Relaxed structures: Ag2MnAlS4

In Ag2MnAlS4, a fraction x of the Mn atoms was replaced by Co. Every composition used one cell of 16 atoms with 2 of these sites, and the atoms and the lattice relaxed.

Ag2MnAlS4 (C2), spin-polarized, relaxed in r2SCAN (VASP):
{"group": "C2", "cell": {"a": 7.975, "b": 10.795, "c": 5.639, "beta": 134.95}, "sites": [["Ag", "2a", 0, 0.0001, 0], ["Ag", "2b", 0, 0.25, 0.5], ["Al", "2b", 0, 0.7499, 0.5], ["Mn", "2a", 0, 0.4998, 0], ["S", "4c", 0.216, 0.6286, 0.9589], ["S", "4c", 0.2426, 0.8715, 0.5266]]}

Ag2MnAlS4 (C2), spin-polarized, relaxed in PBEsol (Quantum ESPRESSO):
{"group": "C2", "cell": {"a": 7.826, "b": 10.752, "c": 5.534, "beta": 134.99}, "sites": [["Ag", "2a", 0, 0, 0], ["Ag", "2b", 0, 0.2501, 0.5], ["Al", "2b", 0, 0.7499, 0.5], ["Mn", "2a", 0, 0.5, 0], ["S", "4c", 0.2173, 0.6261, 0.9658], ["S", "4c", 0.2484, 0.874, 0.5312]]}

Ag4MnCoAl2S8 (C2), spin-polarized, relaxed in PBEsol (Quantum ESPRESSO):
{"group": "C2", "cell": {"a": 7.811, "b": 10.565, "c": 7.822, "beta": 90.39}, "sites": [["Ag", "2a", 0, 0.004, 0], ["Ag", "2b", 0, 0.4953, 0.5], ["Ag", "4c", 0.2444, 0.2492, 0.75], ["Al", "4c", 0.2481, 0.7504, 0.7553], ["Co", "2a", 0, 0.4997, 0], ["Mn", "2b", 0, 0.0011, 0.5], ["S", "4c", 0.0129, 0.8749, 0.7347], ["S", "4c", 0.019, 0.3774, 0.2264], ["S", "4c", 0.2267, 0.6216, 0.9856], ["S", "4c", 0.2357, 0.1265, 0.4802]]}

Ag2CoAlS4 (C2), spin-polarized, relaxed in r2SCAN (VASP):
{"group": "C2", "cell": {"a": 7.987, "b": 10.353, "c": 5.647, "beta": 134.98}, "sites": [["Ag", "2a", 0, 0.9998, 0], ["Ag", "2b", 0, 0.7502, 0.5], ["Al", "2b", 0, 0.2499, 0.5], ["Co", "2a", 0, 0.5001, 0], ["S", "4c", 0.2087, 0.3757, 0.4582], ["S", "4c", 0.2494, 0.6243, 0.0404]]}

Ag2CoAlS4 (C2), spin-polarized, relaxed in PBEsol (Quantum ESPRESSO):
{"group": "C2", "cell": {"a": 7.837, "b": 10.329, "c": 5.543, "beta": 134.99}, "sites": [["Ag", "2a", 0, 0.0001, 0], ["Ag", "2b", 0, 0.25, 0.5], ["Al", "2b", 0, 0.75, 0.5], ["Co", "2a", 0, 0.5, 0], ["S", "4c", 0.2117, 0.6219, 0.456], ["S", "4c", 0.2442, 0.3781, 0.0325]]}
